Computed properties of Na2AgTlBr6 (R3)

Na2AgTlBr6 was derived from Na2AgTlCl6 (R3) by replacing Cl by Br.

Our DFT code relaxed the cell in r2SCAN, with our DFT code's soft PAW datasets, plane waves to 500 eV, Gaussian smearing of 0.02 eV. A copy was also relaxed with the hybrid HSE06 (our DFT code) and PBEsol (our DFT code).

Computing times, on virtual CPUs of a shared AMD EPYC server
Method | k-points | One run
r2SCAN (our DFT code) | 5×5×5 | 68 s on 1 CPU
PBEsol (our DFT code) | 5×5×5 | 41 s on 1 CPU
r2SCAN+SOC (our DFT code) | 5×5×5 | 74 s on 2 CPUs
HSE06 (our DFT code) | 3×3×3 | 73 s on 1 CPU
HISS (our DFT code) | 3×3×3 | 67 s on 1 CPU
One run is the wall time to compute the 10-atom cell from scratch, at fixed geometry with those k-points, plus any analysis of its bands, orbitals and charges, which differs between methods. Semilocal runs correct the energies, forces and stresses of HSE06 (our DFT code) and HISS (our DFT code) for a coarse k-mesh, and a single run's time leaves them out.

Spin-orbit coupling is left out of the properties listed below, though the crystal holds Tl. The formation energy's elemental references include the Br2 molecule.

Trigonal, R3 (No. 146, hexagonal axes), with a = 7.269 Å, c = 19.415 Å
Na 3a (0, 0, 0.0015), 3a (0, 0, 0.4968)
Br 9b (0.3127, 0.3514, 0.2698), 9b (0.3261, 0.0357, 0.1038)
Ag 3a (0, 0, 0.1987)
Tl 3a (0, 0, 0.6932)

Na has 6 Br at 2.93 to 3.03 Å; Tl has 6 Br at 2.78 to 2.83 Å; Ag has 6 Br at 2.79 to 2.91 Å.

Band gap (eV): r2SCAN gives 0.72, HSE06 gives 1.59, PBEsol gives 0.30
Formation energy (eV/atom): r2SCAN gives −1.156, HSE06 gives −1.041, PBEsol gives −1.002
Volume per atom (Å³): r2SCAN gives 29.62, HSE06 gives 30.14, PBEsol gives 28.94
Bulk modulus (GPa): PBEsol gives 26
Harmonic-mean electron mass (m_e): r2SCAN gives 0.458, PBEsol gives 0.383
Shear modulus (GPa): PBEsol gives 7

In r2SCAN the gap is nearly direct; the valence edge is mainly Br p and Ag d; the conduction edge is mainly Br p and Tl s. The hybrid HISS in our DFT code disagrees on the band gap, giving 2.07 eV. GAM in the program VASP disagrees on the volume per atom, giving 32.48 Å³.

At 0 K, r2SCAN finds no imaginary vibration at the zone centre.